Relaxed structures: NbW3S8

Sheets with different numbers of (100) layers were taken from layered NbW3S8, stacked as in the bulk. Indices refer to the conventional cell of the ordered crystal (Cm). On the hexagonal axes of the simpler crystal in which Nb and W aren't told apart, (100) is of the type {0001}. Each sheet stands free in vacuum, and its atoms and in-plane lattice relaxed.

A sheet of NbW3S8 (Cm), 1 layer, relaxed in PBE+D3(BJ) (VASP):
12
Lattice="11.1168 0 0 0 3.2067 0 0 0 16.1546" pbc="T T F"
S 1.9 0 6.527
S 7.397 0 6.514
S 4.662 1.603 6.519
S 10.132 1.603 6.503
W 5.571 0 8.079
Nb 11.085 0 8.079
W 2.823 1.603 8.079
W 8.307 1.603 8.079
S 1.9 0 9.631
S 7.397 0 9.644
S 4.662 1.603 9.639
S 10.132 1.603 9.655

A sheet of NbW3S8 (Cm), 2 layers, relaxed in PBE+D3(BJ) (VASP):
24
Lattice="11.1021 0 0 0 3.2016 0 0 0 22.0677" pbc="T T F"
S 1.894 0 6.514
S 7.379 0 6.502
S 4.646 1.601 6.511
S 10.113 1.601 6.481
W 5.556 0 8.074
Nb 11.066 0 8.064
W 2.81 1.601 8.076
W 8.293 1.601 8.068
S 1.882 0 9.62
S 7.385 0 9.625
S 4.646 1.601 9.629
S 10.118 1.601 9.637
S 5.578 0 12.446
S 11.052 0 12.432
S 8.318 1.601 12.442
S 2.817 1.601 12.456
W 3.744 0 13.999
W 9.226 0 13.999
Nb 0.895 1.601 14.004
W 6.49 1.601 13.998
S 5.582 0 15.563
S 11.045 0 15.589
S 2.824 1.601 15.56
S 8.315 1.601 15.566
